SnZr2WSe8 (P3m1)

SnZr2WSe8 was modelled from SnHf2MoS8 (P3m1; itself made from SnS2 by substitution) by replacing Hf by Zr, then replacing Mo by W, then replacing S by Se.

How was it computed?
The geometry is from rev-vdW-DF2 (VASP, 450 eV cutoff) under symmetry constraints.

Computing times, on virtual CPUs of a shared server
Method | k-points | One run
rev-vdW-DF2 (VASP) | 11×11×2 | 2.7 min on 12 CPUs
One run is the wall time to compute the 12-atom cell from scratch, at fixed geometry with those k-points, plus any analysis of its bands, orbitals and charges, which differs between methods.

A machine-learned potential finds that this structure, once disturbed, distorts and gains at least 46 meV per atom. The density of states is a broadened average over interpolated bands, and can be 20% or more from the value at the Fermi level itself.

Where are the atoms?
The crystal is trigonal, P3m1 (No. 156), with a = 3.695 Å, c = 24.471 Å. Its sites are Se 1b (1/3, 2/3, 0.0605), 1c (2/3, 1/3, 0.1781), 1b (1/3, 2/3, 0.3134), 1c (2/3, 1/3, 0.4347), 1b (1/3, 2/3, 0.5678), 1c (2/3, 1/3, 0.6875), 1b (1/3, 2/3, 0.8206), 1c (2/3, 1/3, 0.9374); W 1a (0, 0, 0.9989); Sn 1a (0, 0, 0.2459); Zr 1a (0, 0, 0.5013), 1a (0, 0, 0.7538).

What does the calculation predict?
Property | rev-vdW-DF2
Formation energy (eV/atom) | −0.785
Volume per atom (Å³) | 24.12
Density of states within 0.4 eV of E_F (states/eV per atom) | 0.28

It has no band gap in rev-vdW-DF2, and the states at the Fermi level are mainly W d and Se p. The tight-binding model GFN1-xTB disagrees on the density of states within 0.4 eV of E_F, giving 0.48 states/eV per atom.